MoWRu4Co2 (P-6m2)

This crystal was derived from MoRu2Co (P-6m2; itself made from Ru by substitution) by making a 1 + 1 superlattice of Mo and W (0001) planes.

How was it computed?
We optimised the atoms and lattice with plane-wave PBE in VASP, keeping the symmetry. We then ran r2SCAN (Quantum ESPRESSO) on the result. For comparison we relaxed it with the machine-learned potential MACE-MPA-0.

Computing times, on virtual CPUs of a shared server
Method | k-points | One run
PBE (VASP) | 15×15×2 | not given
r2SCAN (Quantum ESPRESSO) | 15×15×2 | 30 min on 16 CPUs
MACE-MPA-0 | n/a | under 1 s on 1 CPU
One run is the wall time to compute the 8-atom cell from scratch, at fixed geometry with those k-points, plus any analysis of its bands, orbitals and charges, which differs between methods.

The density of states is a broadened average over interpolated bands, and can be 20% or more from the value at the Fermi level itself. The spins were started parallel, and another order may lie lower. The k-mesh alone can make changes of about 3% in the density of states, so its trend here is hardly resolved.

Where are the atoms?
Hexagonal, P-6m2 (No. 187), with a = 2.733 Å, c = 17.003 Å
Co 2i (2/3, 1/3, 0.2506)
W 1e (2/3, 1/3, 0)
Mo 1f (2/3, 1/3, 1/2)
Ru 2g (0, 0, 0.1312), 2g (0, 0, 0.3699)

What is known of its stability?
At 0 K, MACE-MPA-0 finds no imaginary vibration at the zone centre. In PBE it is unstable against its elements.

What does the calculation predict?
Property | Method and value
Formation energy (eV/atom) | PBE gives 0.142, MACE-MPA-0 gives 0.118
Spin moment per atom (μB) | PBE gives 0.38, r2SCAN gives 0.60
Volume per atom (Å³) | PBE gives 13.75, MACE-MPA-0 gives 13.67
Bulk modulus (GPa) | MACE-MPA-0 gives 293
Density of states within 0.4 eV of E_F (states/eV per atom) | PBE gives 1.17, r2SCAN gives 0.99

It has no band gap in PBE, and the states at the Fermi level are mainly Ru d and Co d.